Relaxed structures: CaPd4P2

Films of CaPd4P2 with (001) faces were cut to different thicknesses. Each has the bulk's composition, and bare surfaces. Indices refer to the conventional cell of the ordered crystal (P42/mnm). The in-plane lattice was held at the bulk's, and all atoms relaxed.

CaPd4P2 (P42/mnm), relaxed in PBEsol:
{"group": "P4_2/mnm", "cell": {"a": 7.714, "c": 3.684}, "sites": [["Ca", "2a", 0, 0, 0], ["P", "4f", 0.2275, 0.7725, 0.5], ["Pd", "8i", 0.075, 0.3227, 0.5]]}

CaPd4P2 (P42/mnm), relaxed in r2SCAN+D3(BJ):
{"group": "P4_2/mnm", "cell": {"a": 7.741, "c": 3.681}, "sites": [["Ca", "2a", 0, 0, 0], ["P", "4f", 0.2275, 0.7725, 0.5], ["Pd", "8i", 0.0744, 0.3219, 0.5]]}

The (001) surface of CaPd4P2 (P42/mnm), 3.7 Å film, relaxed in r2SCAN:
14
Lattice="7.7926 0 0 0 7.7926 0 0 0 14.8421" pbc="T T F"
Ca 0 0 6.405
Pd 4.337 1.49 6.565
Pd 6.303 3.456 6.565
Pd 1.49 4.337 6.565
Pd 3.456 6.303 6.565
P 2.155 2.155 6.738
P 5.638 5.638 6.738
P 6.051 1.742 8.104
P 1.742 6.051 8.104
Pd 2.407 0.44 8.277
Pd 0.44 2.407 8.277
Pd 7.352 5.386 8.277
Pd 5.386 7.352 8.277
Ca 3.896 3.896 8.437

The (001) surface of CaPd4P2 (P42/mnm), 3.7 Å film, relaxed in PBEsol:
14
Lattice="7.7137 0 0 0 7.7137 0 0 0 14.8421" pbc="T T F"
Ca 0 0 6.41
Pd 4.316 1.462 6.583
Pd 6.252 3.398 6.583
Pd 1.462 4.316 6.583
Pd 3.398 6.252 6.583
P 2.15 2.15 6.689
P 5.564 5.564 6.689
P 6.007 1.707 8.153
P 1.707 6.007 8.153
Pd 2.395 0.459 8.259
Pd 0.459 2.395 8.259
Pd 7.255 5.319 8.259
Pd 5.319 7.255 8.259
Ca 3.857 3.857 8.432

The (001) surface of CaPd4P2 (P42/mnm), 3.7 Å film, relaxed in r2SCAN+D3(BJ):
14
Lattice="7.7407 0 0 0 7.7407 0 0 0 14.8421" pbc="T T F"
Ca 0 0 6.394
Pd 4.314 1.468 6.546
Pd 6.273 3.427 6.546
Pd 1.468 4.314 6.546
Pd 3.427 6.273 6.546
P 2.138 2.138 6.737
P 5.603 5.603 6.737
P 6.008 1.732 8.105
P 1.732 6.008 8.105
Pd 2.403 0.443 8.296
Pd 0.443 2.403 8.296
Pd 7.297 5.338 8.296
Pd 5.338 7.297 8.296
Ca 3.87 3.87 8.448

The (001) surface of CaPd4P2 (P42/mnm), 5.5 Å film, relaxed in r2SCAN:
21
Lattice="7.7926 0 0 0 7.7926 0 0 0 16.6842" pbc="T T F"
Ca 0 0 6.397
P 2.092 2.092 6.524
P 5.7 5.7 6.524
Pd 4.377 1.434 6.676
Pd 6.359 3.416 6.676
Pd 1.434 4.377 6.676
Pd 3.416 6.359 6.676
Pd 2.385 0.502 8.342
P 6.019 1.773 8.342
Pd 0.502 2.385 8.342
Ca 3.896 3.896 8.342
Pd 7.291 5.407 8.342
P 1.773 6.019 8.342
Pd 5.407 7.291 8.342
Pd 4.377 1.434 10.008
Pd 6.359 3.416 10.008
Pd 1.434 4.377 10.008
Pd 3.416 6.359 10.008
P 2.092 2.092 10.16
P 5.7 5.7 10.16
Ca 0 0 10.287

The (001) surface of CaPd4P2 (P42/mnm), 5.5 Å film, relaxed in PBEsol:
21
Lattice="7.7137 0 0 0 7.7137 0 0 0 16.6842" pbc="T T F"
Ca 0 0 6.423
P 2.087 2.087 6.525
P 5.627 5.627 6.525
Pd 4.341 1.412 6.669
Pd 6.302 3.372 6.669
Pd 1.412 4.341 6.669
Pd 3.372 6.302 6.669
Pd 2.384 0.514 8.342
P 5.963 1.751 8.342
Pd 0.514 2.384 8.342
Ca 3.857 3.857 8.342
Pd 7.199 5.33 8.342
P 1.751 5.963 8.342
Pd 5.33 7.199 8.342
Pd 4.341 1.412 10.016
Pd 6.302 3.372 10.016
Pd 1.412 4.341 10.016
Pd 3.372 6.302 10.016
P 2.087 2.087 10.159
P 5.627 5.627 10.159
Ca 0 0 10.261

The (001) surface of CaPd4P2 (P42/mnm), 5.5 Å film, relaxed in r2SCAN+D3(BJ):
21
Lattice="7.7407 0 0 0 7.7407 0 0 0 16.6842" pbc="T T F"
Ca 0 0 6.391
P 2.081 2.081 6.514
P 5.66 5.66 6.514
Pd 4.358 1.418 6.655
Pd 6.323 3.382 6.655
Pd 1.418 4.358 6.655
Pd 3.382 6.323 6.655
Pd 2.383 0.506 8.342
P 5.98 1.761 8.342
Pd 0.506 2.383 8.342
Ca 3.87 3.87 8.342
Pd 7.235 5.358 8.342
P 1.761 5.98 8.342
Pd 5.358 7.235 8.342
Pd 4.358 1.418 10.029
Pd 6.323 3.382 10.029
Pd 1.418 4.358 10.029
Pd 3.382 6.323 10.029
P 2.081 2.081 10.171
P 5.66 5.66 10.171
Ca 0 0 10.293

The (001) surface of CaPd4P2 (P42/mnm), 7.4 Å film, relaxed in r2SCAN:
28
Lattice="7.7926 0 0 0 7.7926 0 0 0 18.5262" pbc="T T F"
Ca 0 0 6.401
P 2.082 2.082 6.507
P 5.711 5.711 6.507
Pd 4.367 1.407 6.66
Pd 6.386 3.426 6.66
Pd 1.407 4.367 6.66
Pd 3.426 6.386 6.66
Ca 3.896 3.896 8.233
P 6.035 1.757 8.276
P 1.757 6.035 8.276
Pd 2.432 0.531 8.403
Pd 0.531 2.432 8.403
Pd 7.262 5.361 8.403
Pd 5.361 7.262 8.403
Pd 4.427 1.464 10.123
Pd 6.328 3.365 10.123
Pd 1.464 4.427 10.123
Pd 3.365 6.328 10.123
Ca 0 0 10.293
P 2.139 2.139 10.251
P 5.653 5.653 10.251
Pd 2.489 0.471 11.866
Pd 0.471 2.489 11.866
Pd 7.322 5.303 11.866
Pd 5.303 7.322 11.866
P 5.978 1.814 12.02
P 1.814 5.978 12.02
Ca 3.896 3.896 12.125

The (001) surface of CaPd4P2 (P42/mnm), 7.4 Å film, relaxed in PBEsol:
28
Lattice="7.7137 0 0 0 7.7137 0 0 0 18.5262" pbc="T T F"
Ca 0 0 6.423
P 2.079 2.079 6.518
P 5.635 5.635 6.518
Pd 4.337 1.391 6.648
Pd 6.323 3.376 6.648
Pd 1.391 4.337 6.648
Pd 3.376 6.323 6.648
P 5.969 1.744 8.293
Ca 3.857 3.857 8.261
P 1.744 5.969 8.293
Pd 2.426 0.535 8.395
Pd 0.535 2.426 8.395
Pd 7.179 5.287 8.395
Pd 5.287 7.179 8.395
Pd 4.392 1.43 10.131
Pd 6.283 3.322 10.131
Pd 1.43 4.392 10.131
Pd 3.322 6.283 10.131
P 2.112 2.112 10.233
P 5.601 5.601 10.233
Ca 0 0 10.265
Pd 2.466 0.481 11.878
Pd 0.481 2.466 11.878
Pd 7.233 5.248 11.878
Pd 5.248 7.233 11.878
P 5.936 1.778 12.008
P 1.778 5.936 12.008
Ca 3.857 3.857 12.103

The (001) surface of CaPd4P2 (P42/mnm), 7.4 Å film, relaxed in r2SCAN+D3(BJ):
28
Lattice="7.7407 0 0 0 7.7407 0 0 0 18.5262" pbc="T T F"
Ca 0 0 6.394
P 2.076 2.076 6.494
P 5.665 5.665 6.494
Pd 4.35 1.396 6.639
Pd 6.345 3.391 6.639
Pd 1.396 4.35 6.639
Pd 3.391 6.345 6.639
Ca 3.87 3.87 8.242
P 5.995 1.745 8.284
P 1.745 5.995 8.284
Pd 2.426 0.531 8.394
Pd 0.531 2.426 8.394
Pd 7.209 5.315 8.394
Pd 5.315 7.209 8.394
Pd 4.402 1.444 10.132
Pd 6.296 3.339 10.132
Pd 1.444 4.402 10.132
Pd 3.339 6.296 10.132
P 2.125 2.125 10.242
P 5.616 5.616 10.242
Ca 0 0 10.284
Pd 2.475 0.479 11.888
Pd 0.479 2.475 11.888
Pd 7.261 5.266 11.888
Pd 5.266 7.261 11.888
P 5.946 1.794 12.033
P 1.794 5.946 12.033
Ca 3.87 3.87 12.132

The (001) surface of CaPd4P2 (P42/mnm), 9.2 Å film, relaxed in r2SCAN:
35
Lattice="7.7926 0 0 0 7.7926 0 0 0 20.3683" pbc="T T F"
Ca 0 0 6.383
P 2.096 2.096 6.544
P 5.697 5.697 6.544
Pd 4.382 1.423 6.627
Pd 6.37 3.411 6.627
Pd 1.423 4.382 6.627
Pd 3.411 6.37 6.627
P 6.026 1.767 8.263
Ca 3.896 3.896 8.282
P 1.767 6.026 8.263
Pd 2.442 0.536 8.385
Pd 0.536 2.442 8.385
Pd 7.257 5.35 8.385
Pd 5.35 7.257 8.385
Ca 0 0 10.184
Pd 4.463 1.4 10.184
P 2.129 2.129 10.184
Pd 6.392 3.329 10.184
Pd 1.4 4.463 10.184
P 5.664 5.664 10.184
Pd 3.329 6.392 10.184
Pd 2.442 0.536 11.983
Pd 0.536 2.442 11.983
Pd 7.257 5.35 11.983
Pd 5.35 7.257 11.983
P 6.026 1.767 12.106
Ca 3.896 3.896 12.086
P 1.767 6.026 12.106
Pd 4.382 1.423 13.742
Pd 6.37 3.411 13.742
Pd 1.423 4.382 13.742
Pd 3.411 6.37 13.742
P 2.096 2.096 13.825
P 5.697 5.697 13.825
Ca 0 0 13.985

The (001) surface of CaPd4P2 (P42/mnm), 9.2 Å film, relaxed in PBEsol:
35
Lattice="7.7137 0 0 0 7.7137 0 0 0 20.3683" pbc="T T F"
Ca 0 0 6.41
Pd 4.346 1.403 6.635
P 2.089 2.089 6.553
Pd 6.311 3.367 6.635
Pd 1.403 4.346 6.635
P 5.625 5.625 6.553
Pd 3.367 6.311 6.635
P 5.965 1.748 8.284
Ca 3.857 3.857 8.307
P 1.748 5.965 8.284
Pd 2.431 0.539 8.387
Pd 0.539 2.431 8.387
Pd 7.175 5.283 8.387
Pd 5.283 7.175 8.387
Ca 0 0 10.184
Pd 4.425 1.377 10.184
P 2.107 2.107 10.184
Pd 6.337 3.289 10.184
Pd 1.377 4.425 10.184
P 5.607 5.607 10.184
Pd 3.289 6.337 10.184
Pd 2.431 0.539 11.981
Pd 0.539 2.431 11.981
Pd 7.175 5.283 11.981
Pd 5.283 7.175 11.981
P 5.965 1.748 12.084
Ca 3.857 3.857 12.062
P 1.748 5.965 12.084
Pd 4.346 1.403 13.733
Pd 6.311 3.367 13.733
Pd 1.403 4.346 13.733
Pd 3.367 6.311 13.733
P 2.089 2.089 13.815
P 5.625 5.625 13.815
Ca 0 0 13.958

The (001) surface of CaPd4P2 (P42/mnm), 9.2 Å film, relaxed in r2SCAN+D3(BJ):
35
Lattice="7.7407 0 0 0 7.7407 0 0 0 20.3683" pbc="T T F"
Ca 0 0 6.384
P 2.084 2.084 6.538
P 5.657 5.657 6.538
Pd 4.36 1.407 6.617
Pd 6.334 3.381 6.617
Pd 1.407 4.36 6.617
Pd 3.381 6.334 6.617
P 5.988 1.753 8.265
Ca 3.87 3.87 8.287
P 1.753 5.988 8.265
Pd 2.434 0.536 8.388
Pd 0.536 2.434 8.388
Pd 7.204 5.307 8.388
Pd 5.307 7.204 8.388
Ca 0 0 10.184
Pd 4.436 1.39 10.184
P 2.119 2.119 10.184
Pd 6.35 3.304 10.184
Pd 1.39 4.436 10.184
P 5.622 5.622 10.184
Pd 3.304 6.35 10.184
Pd 2.434 0.536 11.98
Pd 0.536 2.434 11.98
Pd 7.204 5.307 11.98
Pd 5.307 7.204 11.98
P 5.988 1.753 12.103
Ca 3.87 3.87 12.081
P 1.753 5.988 12.103
Pd 4.36 1.407 13.751
P 2.084 2.084 13.83
Pd 6.334 3.381 13.751
Pd 1.407 4.36 13.751
P 5.657 5.657 13.83
Pd 3.381 6.334 13.751
Ca 0 0 13.984
